Relaxed structures: CdZn4S5

In CdZn4S5, every Zn atom was replaced by Be, Mg, Cu or Hg. Each began in the structure of CdZn4S5, and the atoms and the lattice relaxed within its symmetry.

CdZn4S5 (R3m), relaxed in PBEsol (VASP):
{"group": "R3m", "cell": {"a": 3.844, "c": 47.611}, "sites": [["Cd", "3a", 0, 0, 0.2654], ["S", "3a", 0, 0, 0.0836], ["S", "3a", 0, 0, 0.2127], ["S", "3a", 0, 0, 0.4813], ["S", "3a", 0, 0, 0.6855], ["S", "3a", 0, 0, 0.9547], ["Zn", "3a", 0, 0, 0.0032], ["Zn", "3a", 0, 0, 0.1323], ["Zn", "3a", 0, 0, 0.5302], ["Zn", "3a", 0, 0, 0.7344]]}

CdMg4S5 (R3m), relaxed in PBEsol (VASP):
{"group": "R3m", "cell": {"a": 4.036, "c": 48.888}, "sites": [["Cd", "3a", 0, 0, 0.7337], ["Mg", "3a", 0, 0, 0.2661], ["Mg", "3a", 0, 0, 0.4677], ["Mg", "3a", 0, 0, 0.8666], ["Mg", "3a", 0, 0, 0.9982], ["S", "3a", 0, 0, 0.0483], ["S", "3a", 0, 0, 0.3161], ["S", "3a", 0, 0, 0.5177], ["S", "3a", 0, 0, 0.7855], ["S", "3a", 0, 0, 0.9168]]}
